Computed properties of WCu7 (I4/mmm)

WCu7 was built from WPd7 (I4/mmm) by replacing Pd by Cu.

How was it computed?
r2SCAN: meta-GGA DFT (VASP), gave the structure
MACE-MPA-0: machine-learned potential, relaxed for itself

Computing times, on virtual CPUs of a shared Intel Xeon server
Method | k-points | One run
r2SCAN (VASP) | 9×9×9 | 2.7 min on 8 CPUs
MACE-MPA-0 | n/a | under 1 s on 1 CPU
One run is the wall time to compute the 8-atom cell from scratch, at fixed geometry with those k-points, plus any analysis of its bands, orbitals and charges, which differs between methods.

The cell's proportions changed by 46% as it relaxed. The density of states is a broadened average over interpolated bands, and can be 20% or more from the value at the Fermi level itself.

Where are the atoms?
data_WCu7
_symmetry_space_group_name_H-M 'I4/mmm'
_symmetry_Int_Tables_number 139
_cell_length_a 4.155
_cell_length_b 4.155
_cell_length_c 11.226
_cell_angle_alpha 90
_cell_angle_beta 90
_cell_angle_gamma 90
loop_
_atom_site_label
_atom_site_fract_x
_atom_site_fract_y
_atom_site_fract_z
Cu1 0 0 0.5
Cu2 0 0 0.2495
Cu3 0 0.5 0.1298
W1 0 0 0

What does the calculation predict?
Property | r2SCAN | MACE-MPA-0
Formation energy (eV/atom) | 0.245 | 0.250
Volume per atom (Å³) | 12.11 | 12.51
Bulk modulus (GPa) | n/a | 161
Density of states at E_F (states/eV per atom) | 0.37 | n/a

It has no band gap in r2SCAN, and the states at the Fermi level are mainly Cu d and W d. The force field EAM disagrees on the bulk modulus, giving 116 GPa.

What is known of its stability?
At 0 K, MACE-MPA-0 finds it unstable, with imaginary vibration in a supercell of 64 atoms (down to 48i cm⁻¹). In r2SCAN it is unstable against its elements.